IrV2NbO8 (C2/m)

IrV2NbO8 was built from TiV2NbO8 (C2/m; itself made from TiO2 by substitution) by replacing Ti by Ir.

How was it computed?
VASP relaxed the cell in PBE, with PBE PAW potentials (O, V_sv, Nb_sv, Ir), a 520 eV cutoff, Gaussian smearing of 0.1 eV. That geometry also served for SCAN (VASP). A copy was also relaxed with the machine-learned potential PET-OMat-S.

Computing times, on virtual CPUs of a shared server
Method | k-points | One run
PBE (VASP) | 6×6×6 | 2.3 min on 8 CPUs
SCAN (VASP) | 6×6×6 | 7.6 min on 12 CPUs
PET-OMat-S | n/a | under 1 s on 1 CPU
One run is the wall time to compute the 12-atom cell from scratch, at fixed geometry with those k-points, plus any analysis of its bands, orbitals and charges, which differs between methods.

A machine-learned potential finds that this structure, once disturbed, distorts and gains at least 20 meV per atom. PBE often misses the gap of magnetic compounds like this one. The spins were started parallel, and another order may lie lower.

Where are the atoms?
The crystal is monoclinic (C2/m). Its primitive cell in extended XYZ format, in Å:
12
Lattice="-0.0552 4.7088 2.8943 -0.0552 4.7088 -2.8943 -4.7373 0.0268 0" pbc="T T T"
O -3.424 5.728 1.409
O -1.001 6.144 0
O -3.847 3.3 0
O -1.424 3.716 1.409
O -3.424 5.728 -1.409
O -0.92 1.427 0
O -3.928 8.017 0
O -1.424 3.716 -1.409
Ir -2.369 0.013 0
V -0.028 2.354 1.447
V -0.028 2.354 -1.447
Nb -2.424 4.722 0

What does the calculation predict?
Property | Method and value
Formation energy (eV/atom) | PBE gives −2.068
Spin moment per atom (μB) | PBE gives 0.16, SCAN gives 0.17
Volume per atom (Å³) | PBE gives 10.76, PET-OMat-S gives 11.02
Bulk modulus (GPa) | PET-OMat-S gives 212

It has no band gap in PBE, and the states at the Fermi level are mainly V d.

What is known of its stability?
At 0 K, PET-OMat-S finds it unstable, with imaginary vibration at the zone centre (down to 197i cm⁻¹).